Relaxed structures: Ga3AlN4

In Ga3AlN4, every Al atom was replaced by In or Sb. Each began in the structure of Ga3AlN4, and the atoms and the lattice relaxed within its symmetry.

Ga3SbN4 (P3m1), held on the lattice of Ga3AlN4, relaxed in PBEsol (VASP):
{"group": "P3m1", "cell": {"a": 3.164, "c": 10.28}, "sites": [["Ga", "1a", 0, 0, 0.2443], ["Ga", "1c", "2/3", "1/3", 0.0181], ["Ga", "1c", "2/3", "1/3", 0.4708], ["N", "1a", 0, 0, 0.4273], ["N", "1a", 0, 0, 0.9772], ["N", "1c", "2/3", "1/3", 0.2007], ["N", "1c", "2/3", "1/3", 0.6519], ["Sb", "1a", 0, 0, 0.7596]]}
